Relaxed structures: GdS2

In GdS2, every Gd atom was replaced by Sm, Eu or Lu. Each began in the structure of GdS2, and the atoms and the lattice relaxed within its symmetry.

GdS2 (P21/c), spin-polarized, relaxed in PBEsol (VASP):
{"group": "P2_1/c", "cell": {"a": 7.865, "b": 3.879, "c": 7.764, "beta": 90.02}, "sites": [["Gd", "4e", 0.2246, 0.7178, 0.1286], ["S", "4e", 0.1329, 0.2409, 0.3749], ["S", "4e", 0.4978, 0.1663, 0.1116]]}

LuS2 (P21/c), held on the lattice of GdS2, relaxed in PBEsol (VASP):
{"group": "P2_1/c", "cell": {"a": 7.865, "b": 3.879, "c": 7.764, "beta": 90.01}, "sites": [["Lu", "4e", 0.2256, 0.7092, 0.1302], ["S", "4e", 0.1292, 0.2361, 0.3741], ["S", "4e", 0.4956, 0.1639, 0.1131]]}
